Relaxed structures: Mn3Al10

In Mn3Al10, one Mn atom in 6 was replaced by Fe, Co or Re. All runs used one cell of 26 atoms, in which the atoms and the lattice relaxed.

Mn3Al10 (P63/mmc), spin-polarized, relaxed in r2SCAN:
{"group": "P6_3/mmc", "cell": {"a": 7.502, "c": 7.838}, "sites": [["Al", "2a", 0, 0, 0], ["Al", "6h", 0.0866, 0.5433, 0.25], ["Al", "12k", 0.2024, 0.4047, 0.5625], ["Mn", "6h", 0.1184, 0.2368, 0.25]]}

Mn3Al10 (P63/mmc), spin-polarized, relaxed in r2SCAN+rVV10:
{"group": "P6_3/mmc", "cell": {"a": 7.491, "c": 7.824}, "sites": [["Al", "2a", 0, 0, 0], ["Al", "6h", 0.0867, 0.5433, 0.25], ["Al", "12k", 0.2025, 0.4049, 0.5626], ["Mn", "6h", 0.1183, 0.2367, 0.25]]}

Fe substituting for Mn in Mn3Al10 (P63/mmc), 1 in 6, spin-polarized, relaxed in r2SCAN:
{"group": "Amm2", "cell": {"a": 7.834, "b": 7.502, "c": 12.95}, "sites": [["Al", "2a", 0, 0, 0.4568], ["Al", "2b", 0.5, 0, 0.5426], ["Al", "4c", 0.1877, 0, 0.7972], ["Al", "4c", 0.2496, 0, 0.9999], ["Al", "4c", 0.3123, 0, 0.2032], ["Al", "4d", 0, 0.1847, 0.2705], ["Al", "4e", 0.5, 0.1849, 0.7287], ["Al", "8f", 0.1879, 0.196, 0.6014], ["Al", "8f", 0.312, 0.1964, 0.3985], ["Fe", "2a", 0, 0, 0.118], ["Mn", "2b", 0.5, 0, 0.8818], ["Mn", "4d", 0, 0.1783, 0.9413], ["Mn", "4e", 0.5, 0.1767, 0.0598]]}

Fe substituting for Mn in Mn3Al10 (P63/mmc), 1 in 6, spin-polarized, relaxed in PBEsol:
{"group": "Amm2", "cell": {"a": 7.698, "b": 7.462, "c": 12.906}, "sites": [["Al", "2a", 0, 0, 0.4566], ["Al", "2b", 0.5, 0, 0.5431], ["Al", "4c", 0.1854, 0, 0.7991], ["Al", "4c", 0.2481, 0, 0.0006], ["Al", "4c", 0.3152, 0, 0.2001], ["Al", "4d", 0, 0.1854, 0.2711], ["Al", "4e", 0.5, 0.1847, 0.7284], ["Al", "8f", 0.1846, 0.1996, 0.6], ["Al", "8f", 0.3143, 0.2005, 0.4001], ["Fe", "2a", 0, 0, 0.1228], ["Mn", "2b", 0.5, 0, 0.8797], ["Mn", "4d", 0, 0.1806, 0.9391], ["Mn", "4e", 0.5, 0.1804, 0.0603]]}

Fe substituting for Mn in Mn3Al10 (P63/mmc), 1 in 6, spin-polarized, relaxed in r2SCAN+rVV10:
{"group": "Amm2", "cell": {"a": 7.813, "b": 7.491, "c": 12.932}, "sites": [["Al", "2a", 0, 0, 0.4568], ["Al", "2b", 0.5, 0, 0.5427], ["Al", "4c", 0.1875, 0, 0.7971], ["Al", "4c", 0.2498, 0, 0], ["Al", "4c", 0.3125, 0, 0.2032], ["Al", "4d", 0, 0.1848, 0.2705], ["Al", "4e", 0.5, 0.1848, 0.7287], ["Al", "8f", 0.1877, 0.1961, 0.6014], ["Al", "8f", 0.3122, 0.1963, 0.3985], ["Fe", "2a", 0, 0, 0.1181], ["Mn", "2b", 0.5, 0, 0.8818], ["Mn", "4d", 0, 0.1781, 0.9412], ["Mn", "4e", 0.5, 0.1769, 0.0598]]}

Co substituting for Mn in Mn3Al10 (P63/mmc), 1 in 6, spin-polarized, relaxed in r2SCAN:
{"group": "Amm2", "cell": {"a": 7.789, "b": 7.51, "c": 12.936}, "sites": [["Al", "2a", 0, 0, 0.4567], ["Al", "2b", 0.5, 0, 0.5425], ["Al", "4c", 0.1878, 0, 0.7972], ["Al", "4c", 0.2464, 0, 0.0006], ["Al", "4c", 0.3125, 0, 0.2034], ["Al", "4d", 0, 0.1851, 0.2699], ["Al", "4e", 0.5, 0.1839, 0.7289], ["Al", "8f", 0.1856, 0.1972, 0.601], ["Al", "8f", 0.3116, 0.1973, 0.3984], ["Co", "2a", 0, 0, 0.1229], ["Mn", "2b", 0.5, 0, 0.8822], ["Mn", "4d", 0, 0.1792, 0.9392], ["Mn", "4e", 0.5, 0.1763, 0.0601]]}

Co substituting for Mn in Mn3Al10 (P63/mmc), 1 in 6, spin-polarized, relaxed in PBEsol:
{"group": "Amm2", "cell": {"a": 7.682, "b": 7.466, "c": 12.918}, "sites": [["Al", "2a", 0, 0, 0.4573], ["Al", "2b", 0.5, 0, 0.5439], ["Al", "4c", 0.1836, 0, 0.7995], ["Al", "4c", 0.2537, 0, 0.999], ["Al", "4c", 0.3139, 0, 0.2012], ["Al", "4d", 0, 0.1845, 0.2718], ["Al", "4e", 0.5, 0.1863, 0.7293], ["Al", "8f", 0.1856, 0.2011, 0.5997], ["Al", "8f", 0.3151, 0.1991, 0.4003], ["Co", "2b", 0.5, 0, 0.8745], ["Mn", "2a", 0, 0, 0.1209], ["Mn", "4d", 0, 0.1799, 0.9394], ["Mn", "4e", 0.5, 0.1811, 0.0615]]}

Co substituting for Mn in Mn3Al10 (P63/mmc), 1 in 6, spin-polarized, relaxed in r2SCAN+rVV10:
{"group": "Amm2", "cell": {"a": 7.77, "b": 7.497, "c": 12.922}, "sites": [["Al", "2a", 0, 0, 0.4575], ["Al", "2b", 0.5, 0, 0.5433], ["Al", "4c", 0.1873, 0, 0.7966], ["Al", "4c", 0.2536, 0, 0.9993], ["Al", "4c", 0.3123, 0, 0.2028], ["Al", "4d", 0, 0.1839, 0.2712], ["Al", "4e", 0.5, 0.1851, 0.7301], ["Al", "8f", 0.1881, 0.1971, 0.6016], ["Al", "8f", 0.3145, 0.1971, 0.3991], ["Co", "2b", 0.5, 0, 0.877], ["Mn", "2a", 0, 0, 0.1178], ["Mn", "4d", 0, 0.1762, 0.9399], ["Mn", "4e", 0.5, 0.1789, 0.0609]]}

Re substituting for Mn in Mn3Al10 (P63/mmc), 1 in 6, spin-polarized, relaxed in r2SCAN:
{"group": "Amm2", "cell": {"a": 7.885, "b": 7.496, "c": 13.15}, "sites": [["Al", "2a", 0, 0, 0.4581], ["Al", "2b", 0.5, 0, 0.5437], ["Al", "4c", 0.1898, 0, 0.799], ["Al", "4c", 0.253, 0, 0.9984], ["Al", "4c", 0.3141, 0, 0.2014], ["Al", "4d", 0, 0.1886, 0.2743], ["Al", "4e", 0.5, 0.1852, 0.729], ["Al", "8f", 0.1881, 0.1958, 0.6008], ["Al", "8f", 0.3132, 0.1959, 0.3982], ["Mn", "2b", 0.5, 0, 0.8821], ["Mn", "4d", 0, 0.1772, 0.9385], ["Mn", "4e", 0.5, 0.1786, 0.0591], ["Re", "2a", 0, 0, 0.1207]]}

Re substituting for Mn in Mn3Al10 (P63/mmc), 1 in 6, spin-polarized, relaxed in PBEsol:
{"group": "Amm2", "cell": {"a": 7.779, "b": 7.471, "c": 13.027}, "sites": [["Al", "2a", 0, 0, 0.4584], ["Al", "2b", 0.5, 0, 0.5428], ["Al", "4c", 0.1866, 0, 0.8013], ["Al", "4c", 0.2565, 0, 0.9977], ["Al", "4c", 0.318, 0, 0.1992], ["Al", "4d", 0, 0.1894, 0.2753], ["Al", "4e", 0.5, 0.1854, 0.7284], ["Al", "8f", 0.189, 0.1972, 0.5993], ["Al", "8f", 0.3158, 0.1992, 0.3997], ["Mn", "2b", 0.5, 0, 0.8785], ["Mn", "4d", 0, 0.1803, 0.9398], ["Mn", "4e", 0.5, 0.1825, 0.0602], ["Re", "2a", 0, 0, 0.1201]]}

Re substituting for Mn in Mn3Al10 (P63/mmc), 1 in 6, spin-polarized, relaxed in r2SCAN+rVV10:
{"group": "Amm2", "cell": {"a": 7.869, "b": 7.485, "c": 13.13}, "sites": [["Al", "2a", 0, 0, 0.4581], ["Al", "2b", 0.5, 0, 0.5437], ["Al", "4c", 0.1897, 0, 0.7989], ["Al", "4c", 0.2531, 0, 0.9984], ["Al", "4c", 0.3143, 0, 0.2015], ["Al", "4d", 0, 0.1886, 0.2743], ["Al", "4e", 0.5, 0.1852, 0.729], ["Al", "8f", 0.1881, 0.1955, 0.6009], ["Al", "8f", 0.3133, 0.1957, 0.3982], ["Mn", "2b", 0.5, 0, 0.8821], ["Mn", "4d", 0, 0.1769, 0.9385], ["Mn", "4e", 0.5, 0.1786, 0.0591], ["Re", "2a", 0, 0, 0.1206]]}
